Crystal record: AgLiCu2Te2 (P-3m1)

This crystal was modelled from NaLiAu2Te2 (P-3m1; itself made from NaAuTe by substitution) by replacing Au by Cu, then replacing Na by Ag.

We optimised the atoms and lattice with plane-wave PBE in GPAW, keeping the symmetry. We then ran LAK (VASP) on the result. For comparison we relaxed it with the machine-learned potential PET-OMAD-S and PBEsol (VASP).

Computing times, on virtual CPUs of a shared server
Method | k-points | One run
PBE (GPAW) | 10×10×5 | 2.1 min on 2 CPUs
PBEsol (VASP) | 10×10×5 | not given
LAK (VASP) | 10×10×5 | not given
PET-OMAD-S | n/a | under 1 s on 1 CPU
One run is the wall time to compute the 6-atom cell from scratch, at fixed geometry with those k-points, plus any analysis of its bands, orbitals and charges, which differs between methods.

A machine-learned potential finds that this structure, once disturbed, distorts and gains at least 54 meV per atom. The density of states is a broadened average over interpolated bands, and can be 20% or more from the value at the Fermi level itself. Spin-orbit coupling is left out of the properties listed below, though the crystal holds Te.

The crystal is trigonal (P-3m1). Its primitive cell in POSCAR format:
AgLiCu2Te2
1.0
4.3392 0 0
-2.1696 3.7579 0
0 0 7.2951
Li Ag Te Cu
1 1 2 2
Direct
0 0 0.5
0 0 0
0.3333 0.6667 0.7589
0.6667 0.3333 0.2411
0.3333 0.6667 0.3939
0.6667 0.3333 0.6061

Property | PBE | PET-OMAD-S | LAK | PBEsol
Band gap (eV) | 0.00 | n/a | 0.11 | 0.00
Formation energy (eV/atom) | −0.200 | −0.160 | n/a | −0.179
Volume per atom (Å³) | 19.83 | 18.75 | n/a | 18.60
Bulk modulus (GPa) | n/a | 59 | n/a | n/a
Density of states at E_F (states/eV per atom) | 0.09 | n/a | n/a | 0.10
Highest phonon at Γ (cm⁻¹) | 347 | 379 | n/a | n/a

It has no band gap in PBE.

At 0 K, PBE finds no imaginary vibration at the zone centre, though PET-OMAD-S finds it unstable, with imaginary vibration in a supercell of 24 atoms (down to 27i cm⁻¹).